Hexagonal TiReS4 from first principles

TiReS4 was modelled from MoReS4 (P-6m2; itself made from MoS2 by substitution) by replacing Mo by Ti.

How was it computed?
PBE+D3(BJ): plane-wave DFT (GPAW), gave the structure
r2SCAN: meta-GGA DFT (our DFT code), at the PBE+D3(BJ) geometry

Computing times, on virtual CPUs of a shared Intel Xeon (Granite Rapids) server
Method | k-points | One run
PBE+D3(BJ) (GPAW) | 14×14×3 | 2.2 min on 6 CPUs
r2SCAN (our DFT code) | 14×14×3 | not given
One run is the wall time to compute the 6-atom cell from scratch, at fixed geometry with those k-points, plus any analysis of its bands, orbitals and charges, which differs between methods.

A machine-learned potential finds that this structure, once disturbed, distorts and gains at least 22 meV per atom. The density of states is a broadened average over interpolated bands, and can be 20% or more from the value at the Fermi level itself. The formation energy's elemental references include the S8 molecule. Bulk TiReS4 was computed with parallel spins. At its relaxed geometry under PBE+D3(BJ), one antiparallel start ends within 15 meV per magnetic atom, so the true order is left open.

What does the calculation predict?
Formation energy (eV/atom): PBE+D3(BJ) gives −0.864
Spin moment per atom (μB): PBE+D3(BJ) gives 0.10, r2SCAN gives 0.12
Volume per atom (Å³): PBE+D3(BJ) gives 17.58
Density of states at E_F (states/eV per atom): PBE+D3(BJ) gives 0.62, r2SCAN gives 0.49

It has no band gap in PBE+D3(BJ), and the states at the Fermi level are mainly Re d and Ti d. Local-orbital vdW-DF in the program SIESTA disagrees on the volume per atom, giving 20.21 Å³.

Where are the atoms?
The crystal is hexagonal (P-6m2). Its primitive cell in JSON:
{"lattice_angstrom": [[3.2537, 0.0, 0.0], [-1.6268, 2.8178, 0.0], [0.0, 0.0, 11.5066]], "species": ["S", "S", "S", "S", "Ti", "Re"], "fractional": [[0.6667, 0.3333, 0.3683], [0.3333, 0.6667, 0.129], [0.6667, 0.3333, 0.6317], [0.3333, 0.6667, 0.871], [0.3333, 0.6667, 0.5], [0.6667, 0.3333, 0.0]]}